Relaxed structures: Cr2F3Cl3

A uniaxial stress strained a sheet of Cr2F3Cl3 in its plane, at right angles to a shortest lattice vector. Positive strain is tensile. The atoms and the rest of the lattice relaxed, so that the only stress is the imposed one.

A sheet of Cr2F3Cl3, +0.8% uniaxial strain in its plane, at right angles to a shortest lattice vector, spin-polarized, relaxed in PBEsol (GPAW):
8
Lattice="0 5.5475 0 -4.8562 -2.7737 0 0 0 15.3552" pbc="T T F"
F -1.993 1.131 6.507
F 0 3.274 6.51
F -2.864 3.905 6.507
Cr -3.242 -0.001 7.507
Cr -1.614 2.773 7.507
Cl -1.599 -0.905 8.848
Cl -3.257 1.868 8.848
Cl 0 1.824 8.85

A sheet of Cr2F3Cl3, +1.6% uniaxial strain in its plane, at right angles to a shortest lattice vector, spin-polarized, relaxed in PBEsol (GPAW):
8
Lattice="0 5.5326 0 -4.8947 -2.7663 0 0 0 15.3552" pbc="T T F"
F -2.014 1.124 6.509
F 0 3.262 6.514
F -2.881 3.89 6.509
Cr -3.272 -0.002 7.507
Cr -1.623 2.765 7.507
Cl -1.616 -0.898 8.844
Cl 0 1.821 8.849
Cl -3.278 1.869 8.844

A sheet of Cr2F3Cl3, +2.4% uniaxial strain in its plane, at right angles to a shortest lattice vector, spin-polarized, relaxed in PBEsol (GPAW):
8
Lattice="0 5.5177 0 -4.9333 -2.7589 0 0 0 15.3552" pbc="T T F"
F -2.035 1.117 6.51
F 0 3.25 6.519
F -2.898 3.876 6.51
Cr -3.302 -0.002 7.507
Cr -1.631 2.757 7.507
Cl -1.634 -0.89 8.841
Cl 0 1.818 8.848
Cl -3.299 1.869 8.841

A sheet of Cr2F3Cl3, +2.4% uniaxial strain in its plane, at right angles to a shortest lattice vector, other dimensions held, spin-polarized, relaxed in PBEsol (GPAW):
8
Lattice="0 5.5629 0 -4.9333 -2.7815 0 0 0 15.3552" pbc="T T F"
F -2.036 1.132 6.515
F 0 3.273 6.521
F -2.897 3.914 6.515
Cr -3.299 -0.002 7.507
Cr -1.635 2.78 7.507
Cl -1.633 -0.903 8.837
Cl 0 1.834 8.843
Cl -3.3 1.879 8.837
